Relaxed structures: TaNb2CN2

Biaxial strain was applied to TaNb2CN2 in the (001) plane. Positive strain is tensile. Indices refer to the conventional cell of the ordered crystal (Imm2). The atoms and the rest of the lattice relaxed, so that the only stress is the imposed one.

TaNb2CN2 (Imm2), relaxed in r2SCAN (VASP):
{"group": "Imm2", "cell": {"a": 3.119, "b": 4.388, "c": 9.631}, "sites": [["C", "2a", 0, 0, 0.3379], ["N", "2a", 0, 0, 0.0061], ["N", "2a", 0, 0, 0.6536], ["Nb", "2b", 0, 0.5, 0.3296], ["Nb", "2b", 0, 0.5, 0.6856], ["Ta", "2b", 0, 0.5, 0.9872]]}

TaNb2CN2 (Imm2), -3% biaxial strain in the (001) plane, relaxed in r2SCAN (VASP):
{"group": "Imm2", "cell": {"a": 3.025, "b": 4.256, "c": 9.903}, "sites": [["C", "2a", 0, 0, 0.3384], ["N", "2a", 0, 0, 0.0076], ["N", "2a", 0, 0, 0.6513], ["Nb", "2b", 0, 0.5, 0.3292], ["Nb", "2b", 0, 0.5, 0.6877], ["Ta", "2b", 0, 0.5, 0.9859]]}

TaNb2CN2 (Imm2), -3% biaxial strain in the (001) plane, relaxed in PBEsol (VASP):
{"group": "Imm2", "cell": {"a": 3.009, "b": 4.248, "c": 9.773}, "sites": [["C", "2a", 0, 0, 0.3373], ["N", "2a", 0, 0, 0.0063], ["N", "2a", 0, 0, 0.654], ["Nb", "2b", 0, 0.5, 0.3295], ["Nb", "2b", 0, 0.5, 0.6852], ["Ta", "2b", 0, 0.5, 0.9878]]}

TaNb2CN2 (Imm2), -1.5% biaxial strain in the (001) plane, relaxed in r2SCAN (VASP):
{"group": "Imm2", "cell": {"a": 3.072, "b": 4.322, "c": 9.768}, "sites": [["C", "2a", 0, 0, 0.3381], ["N", "2a", 0, 0, 0.007], ["N", "2a", 0, 0, 0.6523], ["Nb", "2b", 0, 0.5, 0.3294], ["Nb", "2b", 0, 0.5, 0.6867], ["Ta", "2b", 0, 0.5, 0.9865]]}

TaNb2CN2 (Imm2), -1.5% biaxial strain in the (001) plane, relaxed in PBEsol (VASP):
{"group": "Imm2", "cell": {"a": 3.055, "b": 4.313, "c": 9.621}, "sites": [["C", "2a", 0, 0, 0.3372], ["N", "2a", 0, 0, 0.0048], ["N", "2a", 0, 0, 0.656], ["Nb", "2b", 0, 0.5, 0.3295], ["Nb", "2b", 0, 0.5, 0.6831], ["Ta", "2b", 0, 0.5, 0.9894]]}

TaNb2CN2 (Imm2), +1.5% biaxial strain in the (001) plane, relaxed in r2SCAN (VASP):
{"group": "Imm2", "cell": {"a": 3.165, "b": 4.454, "c": 9.499}, "sites": [["C", "2a", 0, 0, 0.3378], ["N", "2a", 0, 0, 0.0049], ["N", "2a", 0, 0, 0.6551], ["Nb", "2b", 0, 0.5, 0.3297], ["Nb", "2b", 0, 0.5, 0.6843], ["Ta", "2b", 0, 0.5, 0.9882]]}

TaNb2CN2 (Imm2), +1.5% biaxial strain in the (001) plane, relaxed in PBEsol (VASP):
{"group": "Imm2", "cell": {"a": 3.148, "b": 4.445, "c": 9.347}, "sites": [["C", "2a", 0, 0, 0.3368], ["N", "2a", 0, 0, 0.0021], ["N", "2a", 0, 0, 0.6596], ["Nb", "2b", 0, 0.5, 0.3301], ["Nb", "2b", 0, 0.5, 0.6789], ["Ta", "2b", 0, 0.5, 0.9924]]}

TaNb2CN2 (Imm2), +3% biaxial strain in the (001) plane, relaxed in r2SCAN (VASP):
{"group": "Imm2", "cell": {"a": 3.212, "b": 4.519, "c": 9.371}, "sites": [["C", "2a", 0, 0, 0.3377], ["N", "2a", 0, 0, 0.0035], ["N", "2a", 0, 0, 0.6569], ["Nb", "2b", 0, 0.5, 0.3298], ["Nb", "2b", 0, 0.5, 0.6829], ["Ta", "2b", 0, 0.5, 0.9893]]}

TaNb2CN2 (Imm2), +3% biaxial strain in the (001) plane, relaxed in PBEsol (VASP):
{"group": "Imm2", "cell": {"a": 3.195, "b": 4.51, "c": 9.233}, "sites": [["C", "2a", 0, 0, 0.3367], ["N", "2a", 0, 0, 0.0011], ["N", "2a", 0, 0, 0.6608], ["Nb", "2b", 0, 0.5, 0.3304], ["Nb", "2b", 0, 0.5, 0.6776], ["Ta", "2b", 0, 0.5, 0.9933]]}

TaNb2CN2 (Imm2), +3% biaxial strain in the (001) plane, other dimensions held, relaxed in r2SCAN (VASP):
{"group": "Imm2", "cell": {"a": 3.212, "b": 4.519, "c": 9.633}, "sites": [["C", "2a", 0, 0, 0.338], ["N", "2a", 0, 0, 0.0045], ["N", "2a", 0, 0, 0.6546], ["Nb", "2b", 0, 0.5, 0.3298], ["Nb", "2b", 0, 0.5, 0.6859], ["Ta", "2b", 0, 0.5, 0.9871]]}

TaNb2CN2 (Imm2), +3% biaxial strain in the (001) plane, other dimensions held, relaxed in PBEsol (VASP):
{"group": "Imm2", "cell": {"a": 3.195, "b": 4.51, "c": 9.475}, "sites": [["C", "2a", 0, 0, 0.3372], ["N", "2a", 0, 0, 0.0026], ["N", "2a", 0, 0, 0.6581], ["Nb", "2b", 0, 0.5, 0.33], ["Nb", "2b", 0, 0.5, 0.6816], ["Ta", "2b", 0, 0.5, 0.9907]]}
